La6AsPSe4 (C2/m)

La6AsPSe4 was modelled from La3AsSe2 (P-3m1) by replacing 50% of the As by P in an ordered pattern.

How was it computed?
Our DFT code relaxed the cell in r2SCAN, with our DFT code's soft PAW datasets, plane waves to 500 eV, Gaussian smearing of 0.1 eV. A copy was also relaxed with the hybrid HSE06 (our DFT code) and PBEsol (our DFT code).

Computing times, on virtual CPUs of a shared Intel Xeon server
Method | k-points | One run
r2SCAN (our DFT code) | 7×7×7 | 2.4 min on 4 CPUs
PBEsol (our DFT code) | 7×7×7 | 3.2 min on 2 CPUs
r2SCAN+D4 (our DFT code) | 7×7×7 | 3.1 min on 2 CPUs
HSE06 (our DFT code) | 7×7×7 | 2.5 min on 16 CPUs
One run is the wall time to compute the 12-atom cell from scratch, at fixed geometry with those k-points, plus any analysis of its bands, orbitals and charges, which differs between methods.

The formation energy's elemental references include orthorhombic P. HSE06 tends to make a metal's bands too wide and its moments too large, so a GGA is often nearer to measurement. The density of states is a broadened average over interpolated bands, and can be 20% or more from the value at the Fermi level itself.

Where are the atoms?
data_La6AsPSe4
_symmetry_space_group_name_H-M 'C2/m'
_symmetry_Int_Tables_number 12
_cell_length_a 22.502
_cell_length_b 4.317
_cell_length_c 7.49
_cell_angle_alpha 90
_cell_angle_beta 109.37
_cell_angle_gamma 90
loop_
_atom_site_label
_atom_site_fract_x
_atom_site_fract_y
_atom_site_fract_z
P1 0 0 0
As1 0 0.5 0.5
Se1 0.1663 0 0.4993
Se2 0.6674 0 0.0011
La1 0.2502 0 0.2508
La2 0.0797 0 0.7512
La3 0.5786 0 0.2405

What does the calculation predict?
Formation energy (eV/atom): r2SCAN gives −2.161, HSE06 gives −2.118, PBEsol gives −1.908
Volume per atom (Å³): r2SCAN gives 28.60, HSE06 gives 28.22, PBEsol gives 27.40
Density of states within 0.4 eV of E_F (states/eV per atom): r2SCAN gives 0.48, HSE06 gives 0.38, PBEsol gives 0.49

It has no band gap in r2SCAN, and the states at the Fermi level are mainly La d. It has none in HSE06 either. BEEF-vdW in the program VASP disagrees on the density of states within 0.4 eV of E_F, giving 0.63 states/eV per atom.

What is known of its stability?
At 0 K, r2SCAN finds no imaginary vibration at the zone centre.